Orthorhombic EuPdSb from first principles

The starting structure is Materials Project mp-1101822.

Method
VASP relaxed the atoms and the lattice in PBE+U, with PBE PAW potentials (Pd, Sb, Eu), a 520 eV cutoff, Gaussian smearing of 0.1 eV, U = 6 eV on Eu f and 6×4×2 k-points along the computed cell's own vectors. The spins are collinear and spin–orbit coupling is left out, so no moment has an orbital part. An atom's moment is the part within a sphere round it, so the atoms' moments needn't add up to the cell's. In a test, a search of spin orders like the one below ended with antiparallel spins for three in four known antiferromagnets, and with parallel ones for seven in eight ferromagnets.

Computing times, on virtual CPUs of a shared server
Method | k-points | Work | Runs | Total CPU time
PBE+U (VASP) | 6×4×2 | 1 cell of 24 atoms, relaxed | 8 | 66 h
A total includes any relaxation, mostly from another method's geometry, and further runs for band edges, spin states, other properties or references, whose cells and meshes can differ.

The PBE+U formation energy is against the pure elements, each relaxed by the same method, and has no fitted corrections. In a test on known compounds, such values lay typically 0.05 eV per atom from measured enthalpies, and over 0.18 in one case of ten. It doesn't show whether the crystal is stable against other compounds.

Results
Property | Method and value
Net spin moment of the 24-atom cell | PBE+U gives 0.00 μB
Formation energy | PBE+U gives −0.915 eV/atom
Volume | PBE+U gives 24.68 Å³ per atom

In PBE+U the state given has antiparallel spins that cancel, and no gap or one of under 0.1 eV. Its spins started with sizes of 7 μB on Eu. The cell was doubled to hold this order. The crystal was first relaxed from a start with parallel spins, and two other patterns of signs were then tried at that geometry. The lower lay 2 meV per atom of Eu below the first state, so it was relaxed in its turn and is the one given. The first had parallel spins, with a net moment of 56.29 μB for this cell. So small a difference leaves the true order open. The relaxation kept the symmetry of the atoms and their starting spins. Any distortions of under 0.02 Å were then averaged out.

Structure
The crystal is orthorhombic (Pnma). Its 24-atom cell in extended XYZ format, in Å:
24
Lattice="0 -4.7506 0 -7.7275 0 0 0 0 -16.1357" pbc="T T T"
Pd -1.433 -3.563 -12.766
Pd -5.297 -3.563 -15.471
Pd -6.294 -1.188 -11.437
Pd -2.431 -1.188 -8.733
Pd -1.433 -3.563 -4.699
Pd -5.297 -3.563 -7.403
Pd -6.294 -1.188 -3.369
Pd -2.431 -1.188 -0.665
Sb -6.247 -3.563 -12.837
Sb -2.383 -3.563 -15.401
Sb -1.481 -1.188 -11.367
Sb -5.344 -1.188 -8.803
Sb -6.247 -3.563 -4.769
Sb -2.383 -3.563 -7.333
Sb -1.481 -1.188 -3.299
Sb -5.344 -1.188 -0.735
Eu -3.805 -3.563 -10.491
Eu -7.669 -3.563 -9.679
Eu -3.922 -1.188 -13.713
Eu -0.059 -1.188 -14.524
Eu -3.805 -3.563 -2.423
Eu -7.669 -3.563 -1.611
Eu -3.922 -1.188 -5.645
Eu -0.059 -1.188 -6.457

Spin moments in μB, in the same order of atoms:
PBE+U: −0.03 0.00 −0.03 0.00 0.03 0.00 0.03 0.00 −0.02 −0.01 −0.02 −0.01 0.02 0.01 0.02 0.01 6.72 6.71 6.72 6.71 −6.72 −6.71 −6.72 −6.71